Relaxed structures: NbTi3O8

In NbTi3O8, one Ti atom in 6 (site 1 of 2) was replaced by V or In. All runs used one cell of 24 atoms, in which the atoms and the lattice relaxed.

V substituting for Ti (site 1 of 2) in NbTi3O8 (Cmmm), 1 in 6, spin-polarized, relaxed in PBEsol:
24
Lattice="0 6.5484 0 -6.5864 0 0 3.2932 -3.2742 5.9171" pbc="T T T"
Ti 0 0 0.022
O 0 1.963 0.005
O 0 4.585 0.005
Ti 0 3.274 1.374
O -5.279 0 1.474
Ti -3.293 0 1.491
O -1.307 0 1.474
O -4.598 3.274 1.458
O -1.989 3.274 1.458
O -3.293 -1.285 2.952
Nb 0 0 2.99
O -3.293 1.285 2.952
O 0 2.002 2.964
Nb -3.293 3.274 2.957
O 0 4.546 2.964
O -1.991 3.274 4.448
O 1.991 3.274 4.448
V -3.293 0 4.471
O -1.316 0 4.453
O 1.316 0 4.453
Ti 0 3.274 4.461
O 0 -1.997 5.913
Ti 0 0 5.907
O 0 1.997 5.913

In substituting for Ti (site 1 of 2) in NbTi3O8 (Cmmm), 1 in 6, relaxed in PBEsol:
24
Lattice="0 6.5833 0 -6.6514 0 0 3.3257 -3.2917 6.0202" pbc="T T T"
Ti -3.326 3.292 0
O 0 1.924 0.182
O 0 4.659 0.182
Ti -3.326 0 1.419
O -5.329 0 1.531
O -1.322 0 1.531
O -4.637 3.292 1.476
O -2.014 3.292 1.476
Ti 0 3.292 1.495
O -3.326 -1.335 2.855
O -3.326 1.335 2.855
Nb 0 0 2.978
O 0 2.019 3.043
Nb -3.326 3.292 2.991
O 0 4.564 3.043
In -3.326 0 4.536
O -1.233 0 4.536
O 1.233 0 4.536
O -2.025 3.292 4.526
Ti 0 3.292 4.53
O 2.025 3.292 4.526
O 0 -2.013 5.995
O 0 2.013 5.995
Ti -3.326 3.292 6.004

In substituting for Ti (site 1 of 2) in NbTi3O8 (Cmmm), 1 in 6, relaxed in r2SCAN:
24
Lattice="0 6.5875 0 -6.659 0 0 3.3295 -3.2938 6.0525" pbc="T T T"
O 0 1.931 0.174
O 0 4.656 0.174
Ti -3.329 0 1.432
O -5.338 0 1.54
O -1.321 0 1.54
O -4.64 3.294 1.486
O -2.019 3.294 1.486
Ti 0 3.294 1.499
O -3.329 -1.333 2.877
O -3.329 1.333 2.877
Nb 0 0 2.997
Nb -3.329 3.294 3.006
O 0 2.022 3.057
O 0 4.566 3.057
O -2.03 3.294 4.549
O 2.03 3.294 4.549
In -3.329 0 4.559
O -1.235 0 4.56
O 1.235 0 4.56
Ti 0 3.294 4.558
O 0 -2.016 6.029
Ti 0 0 6.047
O 0 2.016 6.029
Ti -3.329 3.294 6.041
